Relaxed structures: CoNi3Si8

One point defect at a time was put into CoNi3Si8: Si vacancy (next to 2 Co, 2 Ni and 6 Si); Ni vacancy (site 2 of 2). The perfect cell has 24 atoms. Its lattice was held, and the atoms relaxed.

CoNi3Si8 (Cmmm), relaxed in PBE (VASP):
{"group": "Cmmm", "cell": {"a": 7.662, "b": 10.801, "c": 3.821}, "sites": [["Co", "2b", 0, 0.5, 0], ["Ni", "2a", 0, 0, 0], ["Ni", "4f", 0.25, 0.25, 0.5], ["Si", "4j", 0, 0.1262, 0.5], ["Si", "4j", 0, 0.3778, 0.5], ["Si", "8p", 0.2459, 0.3761, 0]]}

A neutral Si vacancy (next to 2 Co, 2 Ni and 6 Si) in CoNi3Si8 (Cmmm), 24-atom cell, relaxed in PBE (VASP):
23
Lattice="-3.8311 5.4004 -3.8205 3.8311 -5.4004 -3.8205 -3.8311 -5.4004 -3.8205" pbc="T T T"
Si -3.831 -4.045 -9.551
Si -1.855 -6.737 -7.664
Co 0 -5.36 -7.597
Si -1.901 -4.059 -7.644
Si -5.686 -1.337 -7.618
Si -1.977 -1.337 -7.618
Si 0 -6.729 -5.731
Si 0 -4.074 -5.731
Si -3.831 -4.023 -5.731
Ni -1.907 -2.714 -5.731
Ni 1.907 -2.714 -5.731
Si 0 -1.369 -5.731
Si -3.831 1.285 -5.731
Co 0 -5.36 -3.865
Si -1.901 -4.059 -3.818
Si 1.901 -4.059 -3.818
Si -1.977 -1.337 -3.844
Ni 0 -0.016 -3.818
Si -1.93 1.341 -3.823
Ni -3.831 5.384 -3.823
Ni -1.913 -2.698 -1.91
Ni 1.913 -2.698 -1.91
Si 0 -1.37 -1.91

A neutral Ni vacancy (site 2 of 2) in CoNi3Si8 (Cmmm), 24-atom cell, relaxed in PBE (VASP):
23
Lattice="-3.8311 5.4004 -3.8205 3.8311 -5.4004 -3.8205 -3.8311 -5.4004 -3.8205" pbc="T T T"
Si -3.836 -4.063 -9.559
Si -1.845 -6.685 -7.742
Si -1.914 -4.026 -7.611
Si -5.669 -1.451 -7.624
Si -1.976 -1.376 -7.595
Co -3.844 0.006 -7.625
Ni 0.047 -0.18 -7.535
Ni -1.883 -8.082 -5.901
Ni 1.889 -8.091 -5.729
Si 0.002 -6.677 -5.746
Si -3.999 -4.064 -5.652
Si -0.047 -3.984 -5.662
Ni -2.122 -2.722 -5.667
Si -3.918 -1.261 -5.667
Si -3.821 1.375 -5.738
Si 0.018 -1.512 -5.636
Si 1.928 -4.11 -3.899
Si -1.94 -4.103 -3.786
Si -1.971 -1.302 -3.803
Ni -0.011 0.009 -3.801
Co -3.771 0.164 -3.76
Si -1.893 1.469 -3.806
Si 0.004 -1.379 -1.906
